Relaxed structures: Ga2Cu

The outermost plane of Ga on both faces of a (110) film of Ga2Cu was replaced by Co, In or Pt. The film has 15 atoms in its cell. They relaxed, at the in-plane lattice that an earlier step gave it.

A (110) film of Ga2Cu, about 10 Å thick, relaxed in PBEsol (GPAW):
15
Lattice="5.7625 0 0 0 4.0747 0 0 0 21.1225" pbc="T T F"
Ga 1.479 0 6.479
Ga 4.283 0 6.479
Cu 0 2.037 6.49
Ga 1.46 2.037 8.495
Ga 4.302 2.037 8.495
Cu 2.881 0 8.584
Ga 1.401 0 10.561
Ga 4.362 0 10.561
Cu 0 2.037 10.561
Cu 2.881 0 12.539
Ga 1.46 2.037 12.627
Ga 4.302 2.037 12.627
Ga 1.479 0 14.643
Ga 4.283 0 14.643
Cu 0 2.037 14.633

A (110) film of Ga2Cu, about 10 Å thick, with Co for the outermost Ga, spin-polarized, relaxed in PBEsol (GPAW):
15
Lattice="5.7625 0 0 0 4.0747 0 0 0 21.1653" pbc="T T F"
Cu 0 2.037 6.38
Co 1.076 0 7.089
Co 4.687 0 7.089
Ga 1.449 2.037 8.435
Ga 4.314 2.037 8.435
Cu 2.881 0 8.673
Ga 1.358 0 10.583
Ga 4.405 0 10.583
Cu 0 2.037 10.583
Cu 2.881 0 12.492
Ga 1.449 2.037 12.731
Ga 4.314 2.037 12.731
Co 1.076 0 14.077
Co 4.687 0 14.077
Cu 0 2.037 14.786

A (110) film of Ga2Cu, about 10 Å thick, with In for the outermost Ga, relaxed in PBEsol (GPAW):
15
Lattice="5.7625 0 0 0 4.0747 0 0 0 21.1653" pbc="T T F"
In 1.509 0 6.165
In 4.253 0 6.165
Cu 0 2.037 6.575
Ga 1.476 2.037 8.541
Ga 4.286 2.037 8.541
Cu 2.881 0 8.594
Ga 1.417 0 10.583
Ga 4.345 0 10.583
Cu 0 2.037 10.583
Cu 2.881 0 12.571
Ga 1.476 2.037 12.625
Ga 4.286 2.037 12.625
Cu 0 2.037 14.591
In 1.509 0 15
In 4.253 0 15

A (110) film of Ga2Cu, about 10 Å thick, with Pt for the outermost Ga, relaxed in PBEsol (GPAW):
15
Lattice="5.7625 0 0 0 4.0747 0 0 0 21.1653" pbc="T T F"
Cu 0 2.037 6.29
Pt 1.447 0 6.774
Pt 4.316 0 6.774
Ga 1.423 2.037 8.335
Ga 4.339 2.037 8.335
Cu 2.881 0 8.795
Ga 1.333 0 10.583
Ga 4.429 0 10.583
Cu 0 2.037 10.583
Cu 2.881 0 12.37
Ga 1.423 2.037 12.83
Ga 4.339 2.037 12.83
Pt 1.447 0 14.391
Pt 4.316 0 14.391
Cu 0 2.037 14.876
